Crystal record: SnBr2I2 (C2/c)

The starting structure is a calculated one, made by putting other elements into a structure from the Materials Project or the Crystallography Open Database and relaxing it with the learned potential PET-OMat.

r2SCAN+D3(BJ): meta-GGA DFT (VASP), gave the structure
HSE06+D3(BJ): hybrid DFT (VASP), at the r2SCAN+D3(BJ) geometry

Computing times, on virtual CPUs of a shared AMD EPYC server
Method | k-points | One run
r2SCAN+D3(BJ) (VASP) | 5×5×3 | not given
r2SCAN+D3(BJ) (GPAW) | 5×5×3 | 11 min on 8 CPUs
MS1 (VASP) | 5×5×3 | not given
r2SCAN (VASP) | 5×5×3 | not given
r2SCAN0 (VASP) | 3×3×2 | not given
HSE06+D3(BJ) (VASP) | 3×3×2 | not given
One run is the wall time to compute the 10-atom cell from scratch, at fixed geometry with those k-points, plus any analysis of its bands, orbitals and charges, which differs between methods.

Spin-orbit coupling is left out of the properties listed below, though the crystal holds I. The formation energy's elemental references include the Br2 molecule and the I2 molecule.

Band gap (eV): r2SCAN+D3(BJ) gives 2.41, HSE06+D3(BJ) gives 3.07
Formation energy (eV/atom): r2SCAN+D3(BJ) gives −0.845
Volume per atom (Å³): r2SCAN+D3(BJ) gives 41.39
Harmonic-mean electron mass (m_e): r2SCAN+D3(BJ) gives 0.919

In r2SCAN+D3(BJ) the gap is indirect; the valence edge is mainly I p; the conduction edge is mainly I p, Sn s and Br p. The machine-learned potential PET-OMAD-S+D3(BJ) disagrees on the volume per atom, giving 35.47 Å³. r2SCAN0 typically makes a semiconductor's gap 0.7 eV too wide. The hybrid r2SCAN0 in the program VASP disagrees on the band gap, giving 3.98 eV.

At 0 K, the machine-learned potential PET-OMAD-S+D3(BJ) finds no imaginary vibration in a supercell of 40 atoms.

The crystal is monoclinic (C2/c). Its primitive cell in extended XYZ format, in Å:
10
Lattice="6.6902 -3.0045 0.0373 6.6902 3.0045 0.0373 -5.1296 0 10.2679" pbc="T T T"
Br 6.046 -0.023 4.509
Br 2.204 0.023 5.834
Br 4.769 -0.023 0.7
Br 3.482 0.023 9.643
Sn 5.408 -1.468 2.604
Sn 2.843 1.468 7.738
I 0.842 0.039 1.961
I 7.408 -0.039 8.382
I 9.973 0.039 3.248
I -1.723 -0.039 7.095